Relaxed structures: SnTe2

Films of SnTe2 with (001) faces were cut to different thicknesses. Each has the bulk's composition, and bare surfaces. The in-plane lattice was held at the bulk's, and all atoms relaxed.

The (001) surface of SnTe2 (Pa-3), 3.7 Å film, relaxed in PBEsol (GPAW):
6
Lattice="7.4556 0 0 0 7.4556 0 0 0 14.6117" pbc="T T F"
Sn 0 0 7.306
Te 2.761 0.967 7.31
Te 6.489 2.761 7.302
Sn 3.728 3.728 7.306
Te 0.967 4.694 7.31
Te 4.695 6.489 7.302

The (001) surface of SnTe2 (Pa-3), 7.5 Å film, relaxed in PBEsol (GPAW):
12
Lattice="7.4556 0 0 0 7.4556 0 0 0 18.3463" pbc="T T F"
Te 6.632 2.951 6.711
Te 4.551 6.679 6.711
Sn 3.742 3.712 7.28
Sn 7.442 7.44 7.28
Te 3.021 0.792 8.378
Te 0.707 4.52 8.378
Te 6.749 0.792 9.968
Te 4.435 4.52 9.968
Sn 0.014 3.712 11.066
Sn 3.714 7.44 11.066
Te 2.904 2.951 11.635
Te 0.824 6.679 11.635

The (001) surface of SnTe2 (Pa-3), 11.2 Å film, relaxed in PBEsol (GPAW):
18
Lattice="7.4556 0 0 0 7.4556 0 0 0 22.0809" pbc="T T F"
Te 6.734 3.238 6.81
Te 4.449 6.966 6.81
Sn 7.387 0.279 7.4
Sn 3.797 4.007 7.4
Te 2.829 1.12 8.333
Te 0.899 4.848 8.333
Te 6.661 0.852 10.213
Te 4.523 4.579 10.213
Sn 3.728 0 11.04
Sn 0 3.728 11.04
Te 2.933 2.876 11.868
Te 0.795 6.604 11.868
Te 6.556 2.607 13.748
Te 4.627 6.335 13.748
Sn 3.659 3.448 14.681
Sn 0.069 7.176 14.681
Te 3.006 0.49 15.271
Te 0.721 4.218 15.271

The (001) surface of SnTe2 (Pa-3), 14.9 Å film, relaxed in PBEsol (GPAW):
24
Lattice="7.4556 0 0 0 7.4556 0 0 0 25.8156" pbc="T T F"
Te 6.649 2.928 6.639
Te 4.535 6.655 6.639
Sn 3.726 3.691 7.155
Sn 0.001 7.419 7.155
Te 2.934 0.79 8.215
Te 0.794 4.518 8.215
Te 6.765 0.794 9.869
Te 4.419 4.522 9.869
Sn 3.733 0.004 10.968
Sn 7.451 3.732 10.968
Te 2.937 2.976 11.637
Te 0.791 6.704 11.637
Te 6.665 2.976 14.178
Te 4.519 6.704 14.178
Sn 0.005 0.004 14.847
Sn 3.723 3.732 14.847
Te 3.037 0.794 15.947
Te 0.691 4.522 15.947
Te 6.661 0.79 17.601
Te 4.522 4.518 17.601
Sn 7.454 3.691 18.661
Sn 3.729 7.419 18.661
Te 2.921 2.928 19.176
Te 0.807 6.655 19.176
